Relaxed structures: GaInSb2

One point defect at a time was put into GaInSb2: In vacancy; In-on-Ga antisite. The perfect cell has 36 atoms. Its lattice was held, and the atoms relaxed.

A neutral In vacancy in GaInSb2 (P3m1), 36-atom cell, relaxed in LDA (VASP):
{"group": "R3m", "cell": {"a": 13.229, "c": 21.879}, "sites": [["Ga", "9b", 0.2119, 0.1059, 0.9432], ["Ga", "9b", 0.2187, 0.1093, 0.6157], ["Ga", "9b", 0.2208, 0.4417, 0.9432], ["In", "3a", 0, 0, 0.1146], ["In", "3a", 0, 0, 0.4423], ["In", "18c", 0.0125, 0.3413, 0.4445], ["Sb", "3a", 0, 0, 0.2419], ["Sb", "3a", 0, 0, 0.5703], ["Sb", "3a", 0, 0, 0.8901], ["Sb", "9b", 0.1761, 0.088, 0.7362], ["Sb", "9b", 0.2206, 0.4411, 0.0642], ["Sb", "9b", 0.2219, 0.4439, 0.7312], ["Sb", "18c", 0.001, 0.3363, 0.2406]]}

A neutral In-on-Ga antisite in GaInSb2 (P3m1), 36-atom cell, relaxed in LDA (VASP):
{"group": "R3m", "cell": {"a": 13.229, "c": 21.879}, "sites": [["Ga", "3a", 0, 0, 0.5002], ["Ga", "3a", 0, 0, 0.8334], ["Ga", "18c", 0.0002, 0.3349, 0.1664], ["In", "3a", 0, 0, 0.1659], ["In", "9b", 0.1093, 0.5546, 0.0025], ["In", "9b", 0.1094, 0.5547, 0.6661], ["In", "9b", 0.1108, 0.5554, 0.3345], ["Sb", "3a", 0, 0, 0.2925], ["Sb", "3a", 0, 0, 0.6206], ["Sb", "3a", 0, 0, 0.954], ["Sb", "9b", 0.1009, 0.5505, 0.7933], ["Sb", "9b", 0.1106, 0.5553, 0.1298], ["Sb", "9b", 0.111, 0.5555, 0.4624], ["Sb", "18c", 0.001, 0.3336, 0.2864]]}
